Relaxed structures: Ge3Si2C3

In Ge3Si2C3, every Si atom was replaced by Sn or Pb. Each began in the structure of Ge3Si2C3, and the atoms and the lattice relaxed within its symmetry.

Ge3Si2C3 (Fmm2), relaxed in MS2 (VASP):
{"group": "Fmm2", "cell": {"a": 6.691, "b": 6.814, "c": 9.422}, "sites": [["C", "4a", 0, 0, 0.9884], ["C", "8b", 0.25, 0.25, 0.2579], ["Ge", "4a", 0, 0, 0.4949], ["Ge", "8d", 0.2197, 0, 0.136], ["Si", "8c", 0, 0.2193, 0.8644]]}

Ge3Si2C3 (Fmm2), relaxed in HSE12+SOC (our DFT code):
{"group": "Fmm2", "cell": {"a": 6.678, "b": 6.755, "c": 9.386}, "sites": [["C", "4a", 0, 0, 0.9916], ["C", "8b", 0.25, 0.25, 0.2565], ["Ge", "4a", 0, 0, 0.4949], ["Ge", "8d", 0.221, 0, 0.1357], ["Si", "8c", 0, 0.2194, 0.8645]]}

Ge3Sn2C3 (Fmm2), relaxed in HSE06 (our DFT code):
{"group": "Fmm2", "cell": {"a": 7.124, "b": 7.228, "c": 10.115}, "sites": [["C", "4a", 0, 0, 0.9855], ["C", "8b", 0.25, 0.25, 0.2604], ["Ge", "4a", 0, 0, 0.4879], ["Ge", "8c", 0, 0.221, 0.8669], ["Sn", "8d", 0.2237, 0, 0.1361]]}

Ge3Sn2C3 (Fmm2), relaxed in HSE12+SOC (our DFT code):
{"group": "Fmm2", "cell": {"a": 7.105, "b": 7.209, "c": 10.095}, "sites": [["C", "4a", 0, 0, 0.9856], ["C", "8b", 0.25, 0.25, 0.2603], ["Ge", "4a", 0, 0, 0.4879], ["Ge", "8c", 0, 0.2211, 0.8669], ["Sn", "8d", 0.2238, 0, 0.136]]}

Ge3Pb2C3 (Fmm2), relaxed in PBEsol (our DFT code):
{"group": "Fmm2", "cell": {"a": 7.161, "b": 7.414, "c": 10.455}, "sites": [["C", "4a", 0, 0, 0.9762], ["C", "8b", 0.25, 0.25, 0.2675], ["Ge", "4a", 0, 0, 0.48], ["Ge", "8c", 0, 0.219, 0.8674], ["Pb", "8d", 0.2266, 0, 0.137]]}

Ge3Pb2C3 (Fmm2), relaxed in MS2 (VASP):
{"group": "Fmm2", "cell": {"a": 7.173, "b": 7.461, "c": 10.538}, "sites": [["C", "4a", 0, 0, 0.9749], ["C", "8b", 0.25, 0.25, 0.268], ["Ge", "4a", 0, 0, 0.4807], ["Ge", "8c", 0, 0.2198, 0.8674], ["Pb", "8d", 0.2264, 0, 0.1368]]}

Ge3Pb2C3 (Fmm2), relaxed in HSE06 (our DFT code):
{"group": "Fmm2", "cell": {"a": 7.182, "b": 7.392, "c": 10.417}, "sites": [["C", "4a", 0, 0, 0.9777], ["C", "8b", 0.25, 0.25, 0.2666], ["Ge", "4a", 0, 0, 0.4814], ["Ge", "8c", 0, 0.2198, 0.8675], ["Pb", "8d", 0.2268, 0, 0.1363]]}

Ge3Pb2C3 (Fmm2), relaxed in HSE12+SOC (our DFT code):
{"group": "Fmm2", "cell": {"a": 7.159, "b": 7.362, "c": 10.363}, "sites": [["C", "4a", 0, 0, 0.9783], ["C", "8b", 0.25, 0.25, 0.2662], ["Ge", "4a", 0, 0, 0.4821], ["Ge", "8c", 0, 0.2202, 0.8675], ["Pb", "8d", 0.2268, 0, 0.1362]]}

Ge3Pb2C3 (Fmm2), relaxed in LDA (CP2K):
{"group": "Fmm2", "cell": {"a": 7.084, "b": 7.253, "c": 10.197}, "sites": [["C", "4a", 0, 0, 0.9789], ["C", "8b", 0.25, 0.25, 0.2656], ["Ge", "4a", 0, 0, 0.484], ["Ge", "8c", 0, 0.2211, 0.8676], ["Pb", "8d", 0.2269, 0, 0.1353]]}
